Relaxed structures: InP

Sheets with different numbers of (001) layers were taken from layered InP, stacked as in the bulk. Each sheet stands free in vacuum, and its atoms and in-plane lattice relaxed.

A sheet of InP (P4/nmm), 1 layer, relaxed in PBE+D3(BJ) (GPAW):
4
Lattice="4.3377 0 0 0 4.3377 0 0 0 15.894" pbc="T T F"
P 0 2.169 6.379
In 0 0 7.947
In 2.169 2.169 7.947
P 2.169 0 9.515

A sheet of InP (P4/nmm), 2 layers, relaxed in PBE+D3(BJ) (GPAW):
8
Lattice="4.4187 0 0 0 4.4187 0 0 0 20.0681" pbc="T T F"
P 0 2.209 6.341
In 0 0 7.861
In 2.209 2.209 7.861
P 2.209 0 9.373
P 0 2.209 10.695
In 0 0 12.207
In 2.209 2.209 12.207
P 2.209 0 13.727

A sheet of InP (P4/nmm), 4 layers, relaxed in PBE+D3(BJ) (GPAW):
16
Lattice="4.4686 0 0 0 4.4686 0 0 0 28.4163" pbc="T T F"
P 0 2.234 6.338
In 0 0 7.827
In 2.234 2.234 7.827
P 2.234 0 9.311
P 0 2.234 10.622
In 0 0 12.087
In 2.234 2.234 12.087
P 2.234 0 13.56
P 0 2.234 14.856
In 0 0 16.329
In 2.234 2.234 16.329
P 2.234 0 17.794
P 0 2.234 19.106
In 0 0 20.589
In 2.234 2.234 20.589
P 2.234 0 22.078
